Relaxed structures: Nb3MoS8

Biaxial strain was applied to Nb3MoS8 in the (0001) plane. Positive strain is tensile. The atoms and the rest of the lattice relaxed, so that the only stress is the imposed one.

Nb3MoS8 (R3m), relaxed in rVV10:
{"group": "R3m", "cell": {"a": 6.681, "c": 18.21}, "sites": [["Mo", "3a", 0, 0, 0], ["Nb", "9b", 0.006, 0.503, 0.9998], ["S", "3a", 0, 0, 0.2452], ["S", "3a", 0, 0, 0.4217], ["S", "9b", 0.1684, 0.3369, 0.7522], ["S", "9b", 0.1686, 0.3371, 0.5813]]}

Nb3MoS8 (R3m), -3% biaxial strain in the (0001) plane, relaxed in rVV10:
{"group": "R3m", "cell": {"a": 6.48, "c": 18.441}, "sites": [["Mo", "3a", 0, 0, 0.9999], ["Nb", "9b", 0.1702, 0.3404, 0.3335], ["S", "3a", 0, 0, 0.577], ["S", "3a", 0, 0, 0.7561], ["S", "9b", 0.0029, 0.5015, 0.5804], ["S", "9b", 0.0033, 0.5016, 0.7528]]}

Nb3MoS8 (R3m), -3% biaxial strain in the (0001) plane, relaxed in r2SCAN+D3(BJ):
{"group": "R3m", "cell": {"a": 6.397, "c": 18.254}, "sites": [["Mo", "3a", 0, 0, 0.9999], ["Nb", "9b", 0.1717, 0.3433, 0.3335], ["S", "3a", 0, 0, 0.5766], ["S", "3a", 0, 0, 0.7565], ["S", "9b", 0.0027, 0.5014, 0.5811], ["S", "9b", 0.0031, 0.5016, 0.7521]]}

Nb3MoS8 (R3m), -3% biaxial strain in the (0001) plane, relaxed in HSE06+D3(BJ):
{"group": "R3m", "cell": {"a": 6.286, "c": 17.51}, "sites": [["Mo", "3a", 0, 0, 0.0001], ["Nb", "9b", 0.0118, 0.5059, 0.9998], ["S", "3a", 0, 0, 0.2392], ["S", "3a", 0, 0, 0.4278], ["S", "9b", 0.168, 0.336, 0.7554], ["S", "9b", 0.1683, 0.3365, 0.578]]}

Nb3MoS8 (R3m), -1.5% biaxial strain in the (0001) plane, relaxed in rVV10:
{"group": "R3m", "cell": {"a": 6.58, "c": 18.327}, "sites": [["Mo", "3a", 0, 0, 0.0001], ["Nb", "9b", 0.0067, 0.5033, 0.9998], ["S", "3a", 0, 0, 0.2445], ["S", "3a", 0, 0, 0.4223], ["S", "9b", 0.1683, 0.3365, 0.7525], ["S", "9b", 0.1684, 0.3369, 0.581]]}

Nb3MoS8 (R3m), -1.5% biaxial strain in the (0001) plane, relaxed in r2SCAN+D3(BJ):
{"group": "R3m", "cell": {"a": 6.496, "c": 18.183}, "sites": [["Mo", "3a", 0, 0, 0.9999], ["Nb", "9b", 0.1715, 0.3429, 0.3335], ["S", "3a", 0, 0, 0.5774], ["S", "3a", 0, 0, 0.7557], ["S", "9b", 0.003, 0.5015, 0.5817], ["S", "9b", 0.0033, 0.5017, 0.7515]]}

Nb3MoS8 (R3m), -1.5% biaxial strain in the (0001) plane, relaxed in HSE06+D3(BJ):
{"group": "R3m", "cell": {"a": 6.383, "c": 17.452}, "sites": [["Mo", "3a", 0, 0, 0], ["Nb", "9b", 0.012, 0.506, 0.9998], ["S", "3a", 0, 0, 0.2399], ["S", "3a", 0, 0, 0.427], ["S", "9b", 0.1681, 0.3362, 0.7548], ["S", "9b", 0.1683, 0.3365, 0.5787]]}

Nb3MoS8 (R3m), +1.5% biaxial strain in the (0001) plane, relaxed in rVV10:
{"group": "R3m", "cell": {"a": 6.781, "c": 18.068}, "sites": [["Mo", "3a", 0, 0, 0], ["Nb", "9b", 0.0051, 0.5025, 0.9998], ["S", "3a", 0, 0, 0.2457], ["S", "3a", 0, 0, 0.4212], ["S", "9b", 0.1686, 0.3373, 0.752], ["S", "9b", 0.1687, 0.3374, 0.5815]]}

Nb3MoS8 (R3m), +1.5% biaxial strain in the (0001) plane, relaxed in r2SCAN+D3(BJ):
{"group": "R3m", "cell": {"a": 6.693, "c": 18.0}, "sites": [["Mo", "3a", 0, 0, 0], ["Nb", "9b", 0.0077, 0.5039, 0.9998], ["S", "3a", 0, 0, 0.2459], ["S", "3a", 0, 0, 0.421], ["S", "9b", 0.1686, 0.3371, 0.751], ["S", "9b", 0.1686, 0.3373, 0.5825]]}

Nb3MoS8 (R3m), +1.5% biaxial strain in the (0001) plane, relaxed in HSE06+D3(BJ):
{"group": "R3m", "cell": {"a": 6.578, "c": 17.3}, "sites": [["Mo", "3a", 0, 0, 0.0001], ["Nb", "9b", 0.1726, 0.3452, 0.3336], ["S", "3a", 0, 0, 0.5742], ["S", "3a", 0, 0, 0.7588], ["S", "9b", 0.0031, 0.5016, 0.5795], ["S", "9b", 0.0036, 0.5018, 0.7536]]}

Nb3MoS8 (R3m), +3% biaxial strain in the (0001) plane, relaxed in rVV10:
{"group": "R3m", "cell": {"a": 6.881, "c": 17.915}, "sites": [["Mo", "3a", 0, 0, 0], ["Nb", "9b", 0.0043, 0.5022, 0.9998], ["S", "3a", 0, 0, 0.2462], ["S", "3a", 0, 0, 0.4208], ["S", "9b", 0.1688, 0.3376, 0.7519], ["S", "9b", 0.1689, 0.3377, 0.5816]]}

Nb3MoS8 (R3m), +3% biaxial strain in the (0001) plane, relaxed in r2SCAN+D3(BJ):
{"group": "R3m", "cell": {"a": 6.792, "c": 17.851}, "sites": [["Mo", "3a", 0, 0, 0], ["Nb", "9b", 0.1702, 0.3405, 0.3335], ["S", "3a", 0, 0, 0.5793], ["S", "3a", 0, 0, 0.7538], ["S", "9b", 0.004, 0.502, 0.5825], ["S", "9b", 0.0043, 0.5022, 0.7507]]}

Nb3MoS8 (R3m), +3% biaxial strain in the (0001) plane, relaxed in HSE06+D3(BJ):
{"group": "R3m", "cell": {"a": 6.675, "c": 17.205}, "sites": [["Mo", "3a", 0, 0, 0.9998], ["Nb", "9b", 0.012, 0.506, 0.9998], ["S", "3a", 0, 0, 0.2417], ["S", "3a", 0, 0, 0.4253], ["S", "9b", 0.1683, 0.3366, 0.7534], ["S", "9b", 0.1686, 0.3373, 0.5802]]}

Nb3MoS8 (R3m), +3% biaxial strain in the (0001) plane, other dimensions held, relaxed in rVV10:
{"group": "R3m", "cell": {"a": 6.881, "c": 18.208}, "sites": [["Mo", "3a", 0, 0, 0], ["Nb", "9b", 0.0037, 0.5019, 0.9998], ["S", "3a", 0, 0, 0.2476], ["S", "3a", 0, 0, 0.4194], ["S", "9b", 0.1689, 0.3377, 0.7508], ["S", "9b", 0.1689, 0.3378, 0.5827]]}

Nb3MoS8 (R3m), +3% biaxial strain in the (0001) plane, other dimensions held, relaxed in r2SCAN+D3(BJ):
{"group": "R3m", "cell": {"a": 6.792, "c": 18.1}, "sites": [["Mo", "3a", 0, 0, 0], ["Nb", "9b", 0.1698, 0.3396, 0.3335], ["S", "3a", 0, 0, 0.5807], ["S", "3a", 0, 0, 0.7524], ["S", "9b", 0.0043, 0.5021, 0.5835], ["S", "9b", 0.0044, 0.5022, 0.7497]]}

Nb3MoS8 (R3m), +3% biaxial strain in the (0001) plane, other dimensions held, relaxed in HSE06+D3(BJ):
{"group": "R3m", "cell": {"a": 6.675, "c": 17.389}, "sites": [["Mo", "3a", 0, 0, 0.9999], ["Nb", "9b", 0.0103, 0.5051, 0.9998], ["S", "3a", 0, 0, 0.243], ["S", "3a", 0, 0, 0.4239], ["S", "9b", 0.1685, 0.337, 0.7528], ["S", "9b", 0.1687, 0.3374, 0.5808]]}
